Relaxed structures: CoNi3Al4

In CoNi3Al4, one Al atom in 16 (next to 4 Co and 4 Ni) was replaced by Zn, Cd or Sn. All runs used one cell of 32 atoms, in which the atoms and the lattice relaxed.

CoNi3Al4 (Pmmm), relaxed in PBEsol:
{"group": "Pmmm", "cell": {"a": 2.824, "b": 4.053, "c": 8.119}, "sites": [["Al", "1b", 0.5, 0, 0], ["Al", "1d", 0.5, 0, 0.5], ["Al", "2t", 0.5, 0.5, 0.248], ["Co", "1e", 0, 0.5, 0], ["Ni", "1g", 0, 0.5, 0.5], ["Ni", "2q", 0, 0, 0.2481]]}

Zn substituting for Al (next to 4 Co and 4 Ni) in CoNi3Al4 (Pmmm), 1 in 16, relaxed in PBEsol:
{"group": "Fmmm", "cell": {"a": 8.119, "b": 11.265, "c": 16.242}, "sites": [["Al", "4a", 0, 0, 0], ["Al", "8c", 0, 0.25, 0.25], ["Al", "8h", 0, 0.2485, 0.5], ["Al", "8i", 0, 0, 0.2495], ["Al", "16j", 0.25, 0.25, 0.1241], ["Al", "16n", 0.2493, 0, 0.3765], ["Co", "16o", 0.2478, 0.1259, 0], ["Ni", "16k", 0.25, 0.1247, 0.25], ["Ni", "16m", 0, 0.1251, 0.1238], ["Ni", "16m", 0, 0.1253, 0.3748], ["Zn", "4b", 0, 0, 0.5]]}

Cd substituting for Al (next to 4 Co and 4 Ni) in CoNi3Al4 (Pmmm), 1 in 16, relaxed in PBEsol:
{"group": "Fmmm", "cell": {"a": 8.173, "b": 11.325, "c": 16.328}, "sites": [["Al", "4a", 0, 0, 0], ["Al", "8c", 0, 0.25, 0.25], ["Al", "8h", 0, 0.2479, 0.5], ["Al", "8i", 0, 0, 0.2483], ["Al", "16j", 0.25, 0.25, 0.1244], ["Al", "16n", 0.249, 0, 0.124], ["Cd", "4b", 0, 0, 0.5], ["Co", "16o", 0.2409, 0.1284, 0], ["Ni", "16k", 0.25, 0.1244, 0.25], ["Ni", "16m", 0, 0.1254, 0.1237], ["Ni", "16m", 0, 0.1281, 0.37]]}

Sn substituting for Al (next to 4 Co and 4 Ni) in CoNi3Al4 (Pmmm), 1 in 16, spin-polarized, relaxed in PBEsol:
{"group": "Fmmm", "cell": {"a": 8.147, "b": 11.414, "c": 16.308}, "sites": [["Al", "4a", 0, 0, 0], ["Al", "8c", 0, 0.25, 0.25], ["Al", "8h", 0, 0.2475, 0], ["Al", "8i", 0, 0, 0.2496], ["Al", "16j", 0.25, 0.25, 0.1242], ["Al", "16n", 0.2462, 0, 0.126], ["Co", "16o", 0.2456, 0.1266, 0], ["Ni", "16k", 0.25, 0.1252, 0.25], ["Ni", "16m", 0, 0.1251, 0.1243], ["Ni", "16m", 0, 0.1282, 0.3719], ["Sn", "4b", 0, 0, 0.5]]}
